Relaxed structures: HPb2PF10

In HPb2PF10, one Pb atom in 4 was replaced by Ge, Ag or Sb. All runs used one cell of 28 atoms, in which the atoms and the lattice relaxed.

HPb2PF10 (P-1), relaxed in r2SCAN+rVV10:
{"group": "P-1", "cell": {"a": 4.528, "b": 4.704, "c": 8.715, "alpha": 86.41, "beta": 76.56, "gamma": 81.99}, "sites": [["F", "2i", 0.0733, 0.1, 0.1601], ["F", "2i", 0.1565, 0.2638, 0.9013], ["F", "2i", 0.2127, 0.5204, 0.5842], ["F", "2i", 0.3251, 0.7973, 0.9627], ["F", "2i", 0.3917, 0.0252, 0.3937], ["H", "1f", 0.5, 0, 0.5], ["P", "1a", 0, 0, 0], ["Pb", "2i", 0.3288, 0.5303, 0.3092]]}

HPb2PF10 (P-1), relaxed in rVV10:
{"group": "P-1", "cell": {"a": 4.603, "b": 4.777, "c": 8.827, "alpha": 86.56, "beta": 76.43, "gamma": 82.63}, "sites": [["F", "2i", 0.0767, 0.0938, 0.1615], ["F", "2i", 0.1634, 0.2635, 0.9025], ["F", "2i", 0.2108, 0.5177, 0.5869], ["F", "2i", 0.3212, 0.7934, 0.9611], ["F", "2i", 0.3901, 0.0227, 0.3942], ["H", "1f", 0.5, 0, 0.5], ["P", "1a", 0, 0, 0], ["Pb", "2i", 0.3299, 0.5293, 0.3094]]}

Ge substituting for Pb in HPb2PF10 (P-1), 1 in 4, relaxed in r2SCAN+rVV10:
28
Lattice="-3.8455 4.6223 -0.014 5.2326 4.6613 -0.0035 2.5175 -0.2664 -8.4152" pbc="T T T"
F 1.945 5.328 -8.18
F 6.462 5.356 -8.139
F 2.536 3.202 -7.573
F 3.21 7.821 -7.607
F -0.631 4.881 -7.101
F 3.939 4.957 -7.131
Pb 0.573 2.319 -5.878
Ge 1.377 6.706 -5.523
F 1.357 4.743 -5.153
F 5.779 4.666 -5.11
F 2.621 2.022 -4.882
F 3.246 6.683 -4.94
H 6.392 4.563 -4.285
H 2.128 4.53 -4.116
F 1.139 6.887 -3.63
F 0.412 2.364 -3.511
F -1.946 4.388 -3.266
F 2.701 4.412 -3.285
Pb 2.676 2.003 -2.572
Pb 3.523 6.837 -2.498
F -0.034 4.078 -1.378
F 4.513 4.128 -1.37
F 0.657 1.191 -0.869
F 1.358 5.823 -0.941
F -2.578 3.666 -0.329
F 1.954 3.695 -0.338
P 0.703 4.649 -0.022
P 5.212 4.649 -0.005

Ge substituting for Pb in HPb2PF10 (P-1), 1 in 4, relaxed in rVV10:
28
Lattice="-3.9179 4.722 -0.027 5.2606 4.7032 0.011 2.5218 -0.2847 -8.5158" pbc="T T T"
P 7.755 4.403 -8.497
F 1.923 5.42 -8.236
F 6.493 5.432 -8.219
F 2.501 3.233 -7.666
F 3.102 7.935 -7.703
F -0.692 4.928 -7.165
F 3.958 4.989 -7.202
Pb 0.54 2.358 -5.945
Ge 1.301 6.815 -5.602
F 5.776 4.669 -5.165
F 1.292 4.78 -5.206
F 2.684 2.061 -4.977
F 3.261 6.793 -5.023
H 6.412 4.58 -4.34
H 2.099 4.587 -4.17
F 1.113 6.996 -3.637
F 0.414 2.381 -3.54
F -1.987 4.483 -3.34
F 2.703 4.479 -3.338
Pb 2.694 2.021 -2.608
Pb 3.489 6.931 -2.541
F -0.094 4.184 -1.398
F 4.524 4.194 -1.386
F 0.71 1.195 -0.851
F 1.355 5.927 -0.94
F 1.936 3.74 -0.368
F -2.66 3.706 -0.328
P 0.681 4.727 -0.017

Sb substituting for Pb in HPb2PF10 (P-1), 1 in 4, spin-polarized, relaxed in r2SCAN+rVV10:
28
Lattice="-3.728 4.5642 -0.0805 5.2771 4.7676 -0.0242 2.4504 -0.1379 -8.545" pbc="T T T"
F 1.938 5.489 -8.549
F 6.474 5.575 -8.29
F 3.35 7.988 -7.819
F 2.531 3.452 -7.677
F 3.879 5.265 -7.357
F -0.514 4.947 -7.349
Pb 0.38 2.404 -5.97
Sb 1.118 7.13 -5.745
F 6.337 4.938 -5.359
F 3.423 6.903 -5.055
F 2.869 2.231 -5.047
F 0.9 4.503 -4.841
H -2.23 4.585 -4.462
H 1.728 4.493 -4.137
F 1.254 7.048 -3.715
F 0.503 2.174 -3.602
F 2.629 4.466 -3.353
F -1.738 4.394 -3.344
Pb 3.572 6.83 -2.701
Pb 2.629 2.16 -2.551
F 0.157 3.956 -1.409
F 4.539 4.212 -1.395
F 1.481 5.777 -1.075
F 0.655 1.18 -0.922
F -2.457 3.596 -0.452
F 2.076 3.722 -0.223
P 0.784 4.685 -0.095
P 1.55 9.312 -0.136

Sb substituting for Pb in HPb2PF10 (P-1), 1 in 4, spin-polarized, relaxed in rVV10:
28
Lattice="-3.8385 4.6876 -0.0701 5.3099 4.7959 -0.0042 2.4836 -0.195 -8.6417" pbc="T T T"
F 1.914 5.539 -8.634
F 6.525 5.577 -8.321
F 3.26 8.051 -7.866
F 2.461 3.452 -7.732
F -0.564 4.973 -7.406
F 3.863 5.269 -7.386
Pb 0.387 2.421 -6.039
Sb 1.078 7.255 -5.794
F 6.373 4.942 -5.396
F 2.866 2.24 -5.112
F 3.362 6.996 -5.118
F 0.969 4.569 -4.974
H -2.299 4.698 -4.511
H 1.771 4.56 -4.232
F 1.173 7.121 -3.705
F 0.462 2.207 -3.629
F -1.766 4.519 -3.382
F 2.661 4.541 -3.387
Pb 3.533 6.917 -2.709
Pb 2.64 2.189 -2.574
F 0.101 4.013 -1.405
F 4.511 4.253 -1.385
F 1.48 5.841 -1.048
F 0.661 1.184 -0.921
F -2.588 3.661 -0.465
F 2.029 3.736 -0.163
P 0.731 4.746 -0.062
P 1.455 9.45 -0.095
